Relaxed structures: Cs4H3Br

One point defect at a time was put into Cs4H3Br: Br vacancy; Cs vacancy (site 1 of 3). The perfect cell has 32 atoms. Its lattice was held, and the atoms relaxed.

Cs4H3Br (Pmmm), relaxed in r2SCAN:
{"group": "Pmmm", "cell": {"a": 4.677, "b": 6.866, "c": 9.518}, "sites": [["Br", "1g", 0, 0.5, 0.5], ["Cs", "1a", 0, 0, 0], ["Cs", "1c", 0, 0, 0.5], ["Cs", "2t", 0.5, 0.5, 0.2185], ["H", "1e", 0, 0.5, 0], ["H", "2s", 0.5, 0, 0.2381]]}

A neutral Br vacancy in Cs4H3Br (Pmmm), 32-atom cell, spin-polarized, relaxed in r2SCAN:
{"group": "Fmmm", "cell": {"a": 13.732, "b": 18.707, "c": 19.035}, "sites": [["Br", "4a", 0, 0, 0], ["Br", "8h", 0, 0.2492, 0], ["Cs", "8d", 0.25, 0, 0.25], ["Cs", "8e", 0.25, 0.25, 0], ["Cs", "8f", 0.25, 0.25, 0.25], ["Cs", "8g", 0.2427, 0, 0.5], ["Cs", "16m", 0, 0.1238, 0.3612], ["Cs", "16m", 0, 0.1245, 0.141], ["H", "8c", 0, 0.25, 0.25], ["H", "8i", 0, 0, 0.2506], ["H", "32p", 0.2487, 0.1247, 0.3694]]}

A neutral Br vacancy in Cs4H3Br (Pmmm), 32-atom cell, spin-polarized, relaxed in PBEsol:
{"group": "Fmmm", "cell": {"a": 13.491, "b": 18.356, "c": 18.702}, "sites": [["Br", "4a", 0, 0, 0], ["Br", "8h", 0, 0.2497, 0], ["Cs", "8d", 0.25, 0, 0.25], ["Cs", "8e", 0.25, 0.25, 0], ["Cs", "8f", 0.25, 0.25, 0.25], ["Cs", "8g", 0.243, 0, 0.5], ["Cs", "16m", 0, 0.1241, 0.3606], ["Cs", "16m", 0, 0.1246, 0.141], ["H", "8c", 0, 0.25, 0.25], ["H", "8i", 0, 0, 0.2504], ["H", "32p", 0.2488, 0.1247, 0.3693]]}

A neutral Cs vacancy (site 1 of 3) in Cs4H3Br (Pmmm), 32-atom cell, spin-polarized, relaxed in r2SCAN:
{"group": "Fmmm", "cell": {"a": 13.732, "b": 18.707, "c": 19.035}, "sites": [["Br", "8d", 0.25, 0, 0.25], ["Br", "8f", 0.25, 0.25, 0.25], ["Cs", "4b", 0, 0, 0.5], ["Cs", "8c", 0, 0.25, 0.25], ["Cs", "8h", 0, 0.2479, 0.5], ["Cs", "8i", 0, 0, 0.2534], ["Cs", "32p", 0.2393, 0.1233, 0.1081], ["H", "8e", 0.25, 0.25, 0], ["H", "8g", 0.2265, 0, 0.5], ["H", "16m", 0, 0.1253, 0.3805], ["H", "16m", 0, 0.1379, 0.1297]]}

A neutral Cs vacancy (site 1 of 3) in Cs4H3Br (Pmmm), 32-atom cell, spin-polarized, relaxed in PBEsol:
{"group": "Fmmm", "cell": {"a": 13.491, "b": 18.356, "c": 18.702}, "sites": [["Br", "8d", 0.25, 0, 0.25], ["Br", "8f", 0.25, 0.25, 0.25], ["Cs", "4b", 0, 0, 0.5], ["Cs", "8c", 0, 0.25, 0.25], ["Cs", "8h", 0, 0.247, 0.5], ["Cs", "8i", 0, 0, 0.2543], ["Cs", "32p", 0.2378, 0.1233, 0.108], ["H", "8e", 0.25, 0.25, 0], ["H", "8g", 0.2257, 0, 0.5], ["H", "16m", 0, 0.1248, 0.3805], ["H", "16m", 0, 0.1385, 0.13]]}
